Al2HfMoO8 (Cm)

This crystal was modelled from Ga2HfMoO8 (Cm; itself made from AlNbO4 by substitution) by replacing Ga by Al.

Method
Structure relaxed by r2SCAN in the program VASP. Also run on that structure: the hybrid HSE06@PBE (GPAW) and WC (GPAW). Relaxed separately: the machine-learned potential PET-OMat-S+D3(BJ).

Computing times, on virtual CPUs of a shared Intel Xeon server
Method | k-points | One run
r2SCAN (VASP) | 7×7×4 | not given
WC (GPAW) | 7×7×4 | 6 min on 4 CPUs
SCAN (VASP) | 7×7×4 | not given
HSE06@PBE (GPAW) | 4×4×3 | 6.1 min on 8 CPUs
PET-OMat-S+D3(BJ) | n/a | under 1 s on 1 CPU
One run is the wall time to compute the 12-atom cell from scratch, at fixed geometry with those k-points, plus any analysis of its bands, orbitals and charges, which differs between methods.

Structure
The crystal is monoclinic (Cm). Its primitive cell in extended XYZ format, in Å:
12
Lattice="6.1072 -1.8929 0.0339 6.1072 1.8929 0.0339 -1.9589 0 6.1517" pbc="T T T"
O 7.349 0 1.308
O 2.733 0 4.956
O 2.88 0 0.939
O 7.282 0 5.395
O 0.722 0 3.138
O 9.593 0 2.864
O -0.911 0 5.405
O 11.334 0 0.966
Al 0.883 0 5.099
Al 9.385 0 1.145
Mo 0.838 0 1.379
Hf 9.446 0 4.723

Hf has 6 O at 1.87 to 2.40 Å; Al has 6 O at 1.73 to 2.04 Å; Mo has 6 O at 1.76 to 2.14 Å.

Stability
At 0 K, PET-OMat-S+D3(BJ) finds it unstable, with imaginary vibration at the zone centre (down to 40i cm⁻¹).

Properties
Property | Method and value
Band gap (eV) | r2SCAN gives 1.78, HSE06@PBE gives 3.34, WC gives 1.50
Formation energy (eV/atom) | r2SCAN gives −3.003
Volume per atom (Å³) | r2SCAN gives 11.87, PET-OMat-S+D3(BJ) gives 12.02
Harmonic-mean electron mass (m_e) | r2SCAN gives 2.000, WC gives 1.970

In r2SCAN the gap is indirect; the valence edge is mainly O p; the conduction edge is mainly Mo d and O p.